Relaxed structures: NbMo3Se8

One point defect at a time was put into NbMo3Se8: Se vacancy (site 3 of 4); Mo vacancy (site 3 of 3). The perfect cell has 24 atoms. Its lattice was held, and the atoms relaxed.

A neutral Se vacancy (site 3 of 4) in NbMo3Se8 (Pmm2), 24-atom cell, relaxed in r2SCAN+D3(BJ) (VASP):
23
Lattice="0 0 6.6896 5.7944 0 -3.3448 0 12.8547 0" pbc="T T T"
Se 3.846 4.795 -1.704
Se 3.872 8.064 -1.663
Mo 3.835 12.85 -1.674
Se 4.806 1.636 0
Se 0.969 4.806 0
Mo 4.831 6.42 0
Se 4.803 11.201 0
Nb 0.996 12.847 0
Mo 1.918 6.433 1.644
Se 1.947 1.68 1.671
Se 3.846 4.795 1.704
Se 3.872 8.064 1.663
Se 1.949 11.155 1.673
Mo 3.835 12.85 1.674
Se 4.806 1.635 3.345
Se 1.006 4.796 3.345
Mo 4.864 6.431 3.345
Se 0.956 8.064 3.345
Se 4.802 11.201 3.345
Nb 0.993 12.849 3.345
Se 1.947 1.68 5.018
Mo 1.918 6.433 5.046
Se 1.949 11.155 5.017

A neutral Se vacancy (site 3 of 4) in NbMo3Se8 (Pmm2), 24-atom cell, relaxed in PBE+D3(BJ) (VASP):
23
Lattice="0 0 6.6331 5.7484 0 -3.3166 0 12.564 0" pbc="T T T"
Mo 3.81 0.004 -1.659
Se 3.817 4.634 -1.692
Se 3.844 7.933 -1.65
Se 4.766 1.668 0
Se 0.965 4.628 0
Mo 4.797 6.269 0
Se 4.762 10.895 0
Nb 0.973 12.56 0
Mo 1.901 6.286 1.622
Se 3.844 7.933 1.65
Mo 3.81 0.004 1.659
Se 1.929 1.703 1.656
Se 3.817 4.634 1.692
Se 1.933 10.854 1.659
Nb 0.973 0.002 3.317
Se 4.766 1.666 3.317
Se 1.004 4.635 3.317
Mo 4.838 6.283 3.317
Se 0.953 7.934 3.317
Se 4.759 10.894 3.317
Se 1.929 1.703 4.977
Mo 1.901 6.286 5.011
Se 1.933 10.854 4.974

A neutral Mo vacancy (site 3 of 3) in NbMo3Se8 (Pmm2), 24-atom cell, relaxed in r2SCAN+D3(BJ) (VASP):
{"group": "Amm2", "cell": {"a": 12.855, "b": 6.69, "c": 11.589}, "sites": [["Mo", "2a", 0, 0, 0.0769], ["Mo", "2a", 0, 0, 0.583], ["Mo", "2b", 0.5, 0, 0.9151], ["Mo", "4e", 0.5, 0.2453, 0.6694], ["Nb", "4d", 0, 0.2424, 0.8349], ["Se", "4c", 0.129, 0, 0.4173], ["Se", "4c", 0.1346, 0, 0.9168], ["Se", "4c", 0.3735, 0, 0.5864], ["Se", "4c", 0.3738, 0, 0.0847], ["Se", "8f", 0.1279, 0.2478, 0.1634], ["Se", "8f", 0.3739, 0.2479, 0.834]]}

A neutral Mo vacancy (site 3 of 3) in NbMo3Se8 (Pmm2), 24-atom cell, relaxed in PBE+D3(BJ) (VASP):
{"group": "Amm2", "cell": {"a": 12.564, "b": 6.633, "c": 11.497}, "sites": [["Mo", "2a", 0, 0, 0.0798], ["Mo", "2a", 0, 0, 0.5815], ["Mo", "2b", 0.5, 0, 0.9179], ["Mo", "4e", 0.5, 0.2496, 0.6679], ["Nb", "4d", 0, 0.2481, 0.8341], ["Se", "4c", 0.1348, 0, 0.4173], ["Se", "4c", 0.1369, 0, 0.9172], ["Se", "4c", 0.3677, 0, 0.0846], ["Se", "4c", 0.3707, 0, 0.5829], ["Se", "8f", 0.1328, 0.2495, 0.1636], ["Se", "8f", 0.371, 0.2474, 0.3355]]}
